Relaxed structures: NaBeP

Films of NaBeP were cut with (100) or (101) faces. Each has the bulk's composition, and bare surfaces. Indices refer to the conventional cell of the ordered crystal (P4/nmm). The in-plane lattice was held at the bulk's, and all atoms relaxed.

NaBeP (P4/nmm), relaxed in PBEsol+D3(BJ) (GPAW):
{"group": "P4/nmm", "origin": 2, "cell": {"a": 3.697, "c": 6.505}, "sites": [["Be", "2a", 0.25, 0.75, 0], ["Na", "2c", 0.25, 0.25, 0.6441], ["P", "2c", 0.25, 0.25, 0.1927]]}

The (100) surface of NaBeP (P4/nmm), 13.1 Å film, relaxed in HSE06 (our DFT code):
21
Lattice="3.7509 0 0 0 6.6805 0 0 0 24.2217" pbc="T T F"
Na 0 4.291 6.298
P 0 1.178 6.457
Be 1.875 0.248 6.797
P 1.875 5.37 8.311
Be 0 6.666 8.348
Na 1.875 2.422 8.363
P 0 1.205 10.245
Na 0 4.315 10.22
Be 1.875 6.661 10.252
Na 1.875 2.327 12.111
P 1.875 5.383 12.111
Be 0 6.644 12.111
P 0 1.205 13.976
Na 0 4.315 14.002
Be 1.875 6.661 13.97
Na 1.875 2.422 15.859
P 1.875 5.37 15.911
Be 0 6.666 15.874
Be 1.875 0.248 17.425
P 0 1.178 17.764
Na 0 4.291 17.924

The (100) surface of NaBeP (P4/nmm), 13.1 Å film, relaxed in PBEsol (our DFT code):
21
Lattice="3.7406 0 0 0 6.6646 0 0 0 24.2217" pbc="T T F"
Na 0 4.308 6.305
P 0 1.173 6.474
Be 1.87 0.239 6.819
P 1.87 5.351 8.333
Na 1.87 2.418 8.37
Be 0 6.646 8.363
P 0 1.205 10.249
Na 0 4.297 10.23
Be 1.87 6.645 10.257
Na 1.87 2.319 12.111
P 1.87 5.369 12.111
Be 0 6.626 12.111
P 0 1.205 13.972
Na 0 4.297 13.992
Be 1.87 6.645 13.964
Na 1.87 2.418 15.852
P 1.87 5.351 15.888
Be 0 6.646 15.859
Be 1.87 0.239 17.402
P 0 1.173 17.748
Na 0 4.308 17.916

The (100) surface of NaBeP (P4/nmm), 13.1 Å film, relaxed in r2SCAN (our DFT code):
21
Lattice="3.7605 0 0 0 6.6661 0 0 0 24.2217" pbc="T T F"
Na 0 4.303 6.28
P 0 1.174 6.445
Be 1.88 0.243 6.783
P 1.88 5.351 8.304
Be 0 6.649 8.334
Na 1.88 2.414 8.354
P 0 1.206 10.239
Na 0 4.306 10.216
Be 1.88 6.646 10.249
Na 1.88 2.318 12.111
P 1.88 5.365 12.111
Be 0 6.629 12.111
P 0 1.206 13.983
Na 0 4.306 14.006
Be 1.88 6.646 13.973
Na 1.88 2.414 15.867
P 1.88 5.351 15.918
Be 0 6.649 15.888
Be 1.88 0.243 17.439
P 0 1.174 17.777
Na 0 4.303 17.942

The (100) surface of NaBeP (P4/nmm), 13.1 Å film, relaxed in PBEsol+D3(BJ) (GPAW):
21
Lattice="3.6973 0 0 0 6.5047 0 0 0 24.2217" pbc="T T F"
Na 0 4.194 6.333
P 0 1.17 6.492
Be 1.849 0.226 6.844
Na 1.849 2.364 8.411
P 1.849 5.198 8.37
Be 0 6.49 8.393
P 0 1.212 10.266
Na 0 4.169 10.252
Be 1.849 6.486 10.272
Na 1.849 2.286 12.111
P 1.849 5.212 12.111
Be 0 6.469 12.111
Be 1.849 6.486 13.95
P 0 1.212 13.955
Na 0 4.169 13.97
Na 1.849 2.364 15.811
Be 0 6.49 15.828
P 1.849 5.198 15.852
Be 1.849 0.226 17.378
P 0 1.17 17.729
Na 0 4.194 17.888

The (101) surface of NaBeP (P4/nmm), 13.0 Å film, relaxed in HSE06 (our DFT code):
24
Lattice="7.6615 0 0 0 3.7509 0 0 0 25.6417" pbc="T T F"
P 6.198 0 6.639
Na 4.093 1.875 7.1
Be 6.69 1.875 7.468
Na 1.109 0 8.226
Be 5.967 0 8.842
P 3.86 0 9.648
P 7.058 1.875 9.576
Be 4.9 1.875 10.336
Na 2.01 1.875 10.859
Na 6.983 0 11.633
Be 3.984 0 11.974
P 5.05 1.875 12.59
P 2.015 0 13.052
Be 3.08 1.875 13.668
Na 0.082 1.875 14.008
Na 5.055 0 14.783
Be 2.165 0 15.305
P 3.205 1.875 15.994
P 0.007 0 16.065
Be 1.098 1.875 16.799
Na 5.956 1.875 17.416
Be 0.375 0 18.174
Na 2.972 0 18.541
P 0.867 1.875 19.002

The (101) surface of NaBeP (P4/nmm), 13.0 Å film, relaxed in PBEsol (our DFT code):
24
Lattice="7.6426 0 0 0 3.7406 0 0 0 25.6417" pbc="T T F"
P 6.148 0 6.659
Na 4.048 1.87 7.143
Be 6.654 1.87 7.487
Na 1.098 0 8.209
Be 5.949 0 8.863
P 7.04 1.87 9.593
P 3.847 0 9.662
Be 4.89 1.87 10.346
Na 2.002 1.87 10.857
Na 6.968 0 11.641
Be 3.975 0 11.98
P 5.041 1.87 12.592
P 2.006 0 13.05
Be 3.072 1.87 13.662
Na 0.08 1.87 14.001
Na 5.046 0 14.784
Be 2.157 0 15.296
P 0.008 0 16.049
P 3.201 1.87 15.98
Be 1.099 1.87 16.779
Na 5.949 1.87 17.433
Be 0.394 0 18.155
Na 2.999 0 18.499
P 0.9 1.87 18.983

The (101) surface of NaBeP (P4/nmm), 13.0 Å film, relaxed in r2SCAN (our DFT code):
24
Lattice="7.6537 0 0 0 3.7605 0 0 0 25.6417" pbc="T T F"
P 6.193 0 6.628
Na 4.085 1.88 7.108
Be 6.693 1.88 7.451
Na 1.115 0 8.224
Be 5.972 0 8.829
P 3.862 0 9.644
P 7.065 1.88 9.566
Be 4.906 1.88 10.333
Na 2.017 1.88 10.856
Na 6.978 0 11.625
Be 3.984 0 11.977
P 5.051 1.88 12.593
P 2.007 0 13.049
Be 3.074 1.88 13.665
Na 0.079 1.88 14.016
Na 5.041 0 14.785
Be 2.151 0 15.308
P 3.195 1.88 15.998
P 7.647 0 16.075
Be 1.085 1.88 16.813
Na 5.943 1.88 17.418
Be 0.365 0 18.191
Na 2.973 0 18.534
P 0.864 1.88 19.013

The (101) surface of NaBeP (P4/nmm), 13.0 Å film, relaxed in PBEsol+D3(BJ) (GPAW):
24
Lattice="7.4819 0 0 0 3.6973 0 0 0 25.6417" pbc="T T F"
P 6.038 0 6.686
Na 3.945 1.849 7.216
Be 6.555 1.849 7.523
Na 1.132 0 8.264
Be 5.848 0 8.894
P 6.936 1.849 9.63
P 3.751 0 9.676
Be 4.802 1.849 10.361
Na 1.963 1.849 10.893
Na 6.851 0 11.66
Be 3.895 0 11.979
P 4.96 1.849 12.595
P 1.94 0 13.046
Be 3.004 1.849 13.662
Na 0.048 1.849 13.981
Na 4.937 0 14.748
Be 2.097 0 15.281
P 7.446 0 16.011
P 3.148 1.849 15.965
Be 1.051 1.849 16.748
Na 5.767 1.849 17.378
Be 0.344 0 18.119
Na 2.954 0 18.426
P 0.861 1.849 18.956
